Relaxed structures: Sc3ZnAl3Ge2

Films of Sc3ZnAl3Ge2 with (10-10) faces were cut to different thicknesses. Each has the bulk's composition, and bare surfaces. Indices refer to the conventional cell of the ordered crystal (P-62m). The in-plane lattice was held at the bulk's, and all atoms relaxed.

Sc3ZnAl3Ge2 (P-62m), relaxed in PBEsol:
{"group": "P-62m", "cell": {"a": 6.775, "c": 3.907}, "sites": [["Al", "3g", 0, 0.2463, 0.5], ["Ge", "2d", "1/3", "2/3", 0.5], ["Sc", "3f", 0, 0.6001, 0], ["Zn", "1a", 0, 0, 0]]}

The (10-10) surface of Sc3ZnAl3Ge2 (P-62m), 5.9 Å film, relaxed in r2SCAN:
9
Lattice="6.8009 0 0 0 3.9443 0 0 0 17.6907" pbc="T T F"
Sc 4.882 0 6.561
Ge 6.736 1.972 6.837
Al 2.563 1.972 7.368
Sc 0.607 0 8.845
Zn 3.341 0 8.845
Al 5.094 1.972 8.845
Al 2.563 1.972 10.322
Ge 6.736 1.972 10.854
Sc 4.882 0 11.13

The (10-10) surface of Sc3ZnAl3Ge2 (P-62m), 5.9 Å film, relaxed in PBEsol:
9
Lattice="6.7748 0 0 0 3.9072 0 0 0 17.6907" pbc="T T F"
Sc 4.858 0 6.578
Ge 6.713 1.954 6.837
Al 2.547 1.954 7.361
Sc 0.61 0 8.845
Zn 3.331 0 8.845
Al 5.083 1.954 8.845
Al 2.547 1.954 10.33
Ge 6.713 1.954 10.854
Sc 4.858 0 11.112

The (10-10) surface of Sc3ZnAl3Ge2 (P-62m), 11.7 Å film, relaxed in r2SCAN:
18
Lattice="6.8009 0 0 0 3.9443 0 0 0 23.5573" pbc="T T F"
Sc 4.848 0 6.599
Ge 6.702 1.972 6.857
Al 2.529 1.972 7.354
Sc 0.635 0 8.811
Zn 3.373 0 8.878
Al 5.083 1.972 8.9
Al 2.594 1.972 10.253
Ge 0.018 1.972 10.807
Sc 4.822 0 11.251
Sc 1.421 0 12.306
Ge 3.418 1.972 12.75
Al 5.995 1.972 13.304
Sc 4.036 0 14.746
Zn 6.773 0 14.68
Al 1.683 1.972 14.657
Al 5.929 1.972 16.203
Ge 3.302 1.972 16.7
Sc 1.448 0 16.958

The (10-10) surface of Sc3ZnAl3Ge2 (P-62m), 11.7 Å film, relaxed in PBEsol:
18
Lattice="6.7748 0 0 0 3.9072 0 0 0 23.5573" pbc="T T F"
Sc 4.822 0 6.625
Ge 6.678 1.954 6.872
Al 2.52 1.954 7.353
Sc 0.638 0 8.825
Zn 3.362 0 8.889
Al 5.071 1.954 8.907
Al 2.575 1.954 10.266
Ge 0.018 1.954 10.811
Sc 4.803 0 11.251
Sc 1.415 0 12.306
Ge 3.405 1.954 12.746
Al 5.962 1.954 13.291
Sc 4.025 0 14.732
Zn 6.749 0 14.668
Al 1.684 1.954 14.651
Al 5.907 1.954 16.204
Ge 3.291 1.954 16.686
Sc 1.435 0 16.933

The (10-10) surface of Sc3ZnAl3Ge2 (P-62m), 17.6 Å film, relaxed in r2SCAN:
27
Lattice="6.8009 0 0 0 3.9443 0 0 0 29.4239" pbc="T T F"
Sc 4.829 0 6.587
Ge 6.681 1.972 6.842
Al 2.506 1.972 7.34
Sc 0.622 0 8.793
Zn 3.347 0 8.859
Al 5.066 1.972 8.887
Al 2.574 1.972 10.249
Ge 0.006 1.972 10.801
Sc 4.792 0 11.218
Sc 1.412 0 12.335
Ge 3.436 1.972 12.755
Al 6.011 1.972 13.282
Zn 0.046 0 14.712
Sc 4.102 0 14.712
Al 1.699 1.972 14.712
Al 6.011 1.972 16.142
Ge 3.436 1.972 16.668
Sc 1.412 0 17.089
Sc 4.792 0 18.206
Ge 0.006 1.972 18.622
Al 2.574 1.972 19.174
Al 5.066 1.972 20.537
Sc 0.622 0 20.631
Zn 3.347 0 20.565
Al 2.506 1.972 22.084
Ge 6.681 1.972 22.582
Sc 4.829 0 22.837

The (10-10) surface of Sc3ZnAl3Ge2 (P-62m), 17.6 Å film, relaxed in PBEsol:
27
Lattice="6.7748 0 0 0 3.9072 0 0 0 29.4239" pbc="T T F"
Sc 4.802 0 6.625
Ge 6.657 1.954 6.869
Al 2.497 1.954 7.353
Sc 0.624 0 8.818
Zn 3.337 0 8.884
Al 5.054 1.954 8.904
Al 2.555 1.954 10.275
Ge 0.005 1.954 10.816
Sc 4.774 0 11.23
Sc 1.404 0 12.345
Ge 3.423 1.954 12.762
Al 5.983 1.954 13.279
Zn 0.047 0 14.712
Sc 4.09 0 14.712
Al 1.703 1.954 14.712
Al 5.983 1.954 16.145
Ge 3.423 1.954 16.662
Sc 1.404 0 17.079
Sc 4.774 0 18.194
Ge 0.005 1.954 18.608
Al 2.555 1.954 19.148
Zn 3.337 0 20.54
Al 5.054 1.954 20.52
Sc 0.624 0 20.606
Al 2.497 1.954 22.07
Ge 6.657 1.954 22.555
Sc 4.802 0 22.799
